Relaxed structures: La2InGa

In La2InGa, every Ga atom was replaced by Al, Si or Ge. Each began in the structure of La2InGa, and the atoms and the lattice relaxed within its symmetry.

La2InGa (Fm-3m), relaxed in rMS-RPBEl (VASP):
{"group": "Fm-3m", "cell": {"a": 7.74}, "sites": [["Ga", "4b", 0, 0, 0.5], ["In", "4a", 0, 0, 0], ["La", "8c", 0.25, 0.25, 0.25]]}

La2InGa (Fm-3m), relaxed in LDA (CP2K):
{"group": "Fm-3m", "cell": {"a": 7.586}, "sites": [["Ga", "4b", 0, 0, 0.5], ["In", "4a", 0, 0, 0], ["La", "8c", 0.25, 0.25, 0.25]]}

La2InAl (Fm-3m), relaxed in PBEsol (our DFT code):
{"group": "Fm-3m", "cell": {"a": 7.663}, "sites": [["Al", "4b", 0, 0, 0.5], ["In", "4a", 0, 0, 0], ["La", "8c", 0.25, 0.25, 0.25]]}

La2InAl (Fm-3m), relaxed in rMS-RPBEl (VASP):
{"group": "Fm-3m", "cell": {"a": 7.767}, "sites": [["Al", "4b", 0, 0, 0.5], ["In", "4a", 0, 0, 0], ["La", "8c", 0.25, 0.25, 0.25]]}

La2InAl (Fm-3m), relaxed in LDA (CP2K):
{"group": "Fm-3m", "cell": {"a": 7.631}, "sites": [["Al", "4b", 0, 0, 0.5], ["In", "4a", 0, 0, 0], ["La", "8c", 0.25, 0.25, 0.25]]}

La2InSi (Fm-3m), unstable to distortion according to a learned potential, relaxed in PBEsol (our DFT code):
{"group": "Fm-3m", "cell": {"a": 7.549}, "sites": [["In", "4a", 0, 0, 0], ["La", "8c", 0.25, 0.25, 0.25], ["Si", "4b", 0, 0, 0.5]]}

La2InSi (Fm-3m), unstable to distortion according to a learned potential, relaxed in rMS-RPBEl (VASP):
{"group": "Fm-3m", "cell": {"a": 7.66}, "sites": [["In", "4a", 0, 0, 0], ["La", "8c", 0.25, 0.25, 0.25], ["Si", "4b", 0, 0, 0.5]]}

La2InSi (Fm-3m), unstable to distortion according to a learned potential, relaxed in LDA (CP2K):
{"group": "Fm-3m", "cell": {"a": 7.526}, "sites": [["In", "4a", 0, 0, 0], ["La", "8c", 0.25, 0.25, 0.25], ["Si", "4b", 0, 0, 0.5]]}

La2InGe (Fm-3m), unstable to distortion according to a learned potential, relaxed in PBEsol (our DFT code):
{"group": "Fm-3m", "cell": {"a": 7.596}, "sites": [["Ge", "4b", 0, 0, 0.5], ["In", "4a", 0, 0, 0], ["La", "8c", 0.25, 0.25, 0.25]]}

La2InGe (Fm-3m), unstable to distortion according to a learned potential, relaxed in rMS-RPBEl (VASP):
{"group": "Fm-3m", "cell": {"a": 7.693}, "sites": [["Ge", "4b", 0, 0, 0.5], ["In", "4a", 0, 0, 0], ["La", "8c", 0.25, 0.25, 0.25]]}

La2InGe (Fm-3m), unstable to distortion according to a learned potential, relaxed in LDA (CP2K):
{"group": "Fm-3m", "cell": {"a": 7.566}, "sites": [["Ge", "4b", 0, 0, 0.5], ["In", "4a", 0, 0, 0], ["La", "8c", 0.25, 0.25, 0.25]]}

La2InSi (Fm-3m), held on the lattice of La2InGa, relaxed in r2SCAN (our DFT code):
{"group": "Fm-3m", "cell": {"a": 7.742}, "sites": [["In", "4a", 0, 0, 0], ["La", "8c", 0.25, 0.25, 0.25], ["Si", "4b", 0, 0, 0.5]]}

La2InSi (Fm-3m), held on the lattice of La2InGa, relaxed in PBEsol (our DFT code):
{"group": "Fm-3m", "cell": {"a": 7.622}, "sites": [["In", "4a", 0, 0, 0], ["La", "8c", 0.25, 0.25, 0.25], ["Si", "4b", 0, 0, 0.5]]}

La2InSi (Fm-3m), held on the lattice of La2InGa, relaxed in rMS-RPBEl (VASP):
{"group": "Fm-3m", "cell": {"a": 7.74}, "sites": [["In", "4a", 0, 0, 0], ["La", "8c", 0.25, 0.25, 0.25], ["Si", "4b", 0, 0, 0.5]]}

La2InSi (Fm-3m), held on the lattice of La2InGa, relaxed in LDA (CP2K):
{"group": "Fm-3m", "cell": {"a": 7.587}, "sites": [["In", "4a", 0, 0, 0], ["La", "8c", 0.25, 0.25, 0.25], ["Si", "4b", 0, 0, 0.5]]}
